Relaxed structures: CdSiCTe

In CdSiCTe, one Cd atom in 7 was replaced by Al or In. All runs used one cell of 28 atoms, in which the atoms and the lattice relaxed.

CdSiCTe (R3m), relaxed in PBEsol (VASP):
{"group": "R3m", "cell": {"a": 3.893, "c": 19.888}, "sites": [["C", "3a", 0, 0, 0.3796], ["Cd", "3a", 0, 0, 0.0296], ["Si", "3a", 0, 0, 0.4675], ["Te", "3a", 0, 0, 0.8733]]}

Al substituting for Cd in CdSiCTe (R3m), 1 in 7, relaxed in r2SCAN (VASP):
{"group": "R3", "cell": {"a": 10.278, "c": 20.171}, "sites": [["Al", "3a", 0, 0, 0.0355], ["C", "3a", 0, 0, 0.3777], ["C", "9b", 0.0409, 0.8315, 0.049], ["C", "9b", 0.1469, 0.4267, 0.3807], ["Cd", "9b", 0.0552, 0.8101, 0.6958], ["Cd", "9b", 0.1423, 0.4214, 0.029], ["Si", "3a", 0, 0, 0.4639], ["Si", "9b", 0.0449, 0.8162, 0.1354], ["Si", "9b", 0.1469, 0.428, 0.4668], ["Te", "3a", 0, 0, 0.8741], ["Te", "9b", 0.0407, 0.8048, 0.5358], ["Te", "9b", 0.1393, 0.4249, 0.8738]]}

Al substituting for Cd in CdSiCTe (R3m), 1 in 7, relaxed in PBEsol (VASP):
{"group": "R3", "cell": {"a": 10.193, "c": 19.864}, "sites": [["Al", "3a", 0, 0, 0.9671], ["C", "3a", 0, 0, 0.6236], ["C", "9b", 0.0534, 0.2398, 0.2875], ["C", "9b", 0.1631, 0.708, 0.6197], ["Cd", "9b", 0.0541, 0.2448, 0.6375], ["Cd", "9b", 0.1433, 0.7216, 0.9711], ["Si", "3a", 0, 0, 0.5354], ["Si", "9b", 0.0525, 0.2392, 0.1994], ["Si", "9b", 0.1494, 0.7114, 0.5313], ["Te", "3a", 0, 0, 0.124], ["Te", "9b", 0.0476, 0.242, 0.7914], ["Te", "9b", 0.1382, 0.7072, 0.1288]]}

In substituting for Cd in CdSiCTe (R3m), 1 in 7, relaxed in r2SCAN (VASP):
{"group": "R3", "cell": {"a": 10.387, "c": 20.202}, "sites": [["C", "3a", 0, 0, 0.6204], ["C", "9b", 0.0488, 0.2386, 0.2859], ["C", "9b", 0.1484, 0.7123, 0.6174], ["Cd", "9b", 0.0488, 0.2392, 0.6374], ["Cd", "9b", 0.1435, 0.7155, 0.9704], ["In", "3a", 0, 0, 0.97], ["Si", "3a", 0, 0, 0.5344], ["Si", "9b", 0.0488, 0.2395, 0.2], ["Si", "9b", 0.1438, 0.7134, 0.5307], ["Te", "3a", 0, 0, 0.1284], ["Te", "9b", 0.0473, 0.2391, 0.7941], ["Te", "9b", 0.1416, 0.7119, 0.1297]]}

In substituting for Cd in CdSiCTe (R3m), 1 in 7, relaxed in PBEsol (VASP):
{"group": "R3", "cell": {"a": 10.299, "c": 19.921}, "sites": [["C", "3a", 0, 0, 0.6219], ["C", "9b", 0.0486, 0.2386, 0.2877], ["C", "9b", 0.1475, 0.7125, 0.6188], ["Cd", "9b", 0.0491, 0.2392, 0.6373], ["Cd", "9b", 0.1433, 0.7153, 0.9705], ["In", "3a", 0, 0, 0.9706], ["Si", "3a", 0, 0, 0.5341], ["Si", "9b", 0.0488, 0.2398, 0.1999], ["Si", "9b", 0.1433, 0.7133, 0.5303], ["Te", "3a", 0, 0, 0.1277], ["Te", "9b", 0.0473, 0.2394, 0.7926], ["Te", "9b", 0.1423, 0.7126, 0.128]]}
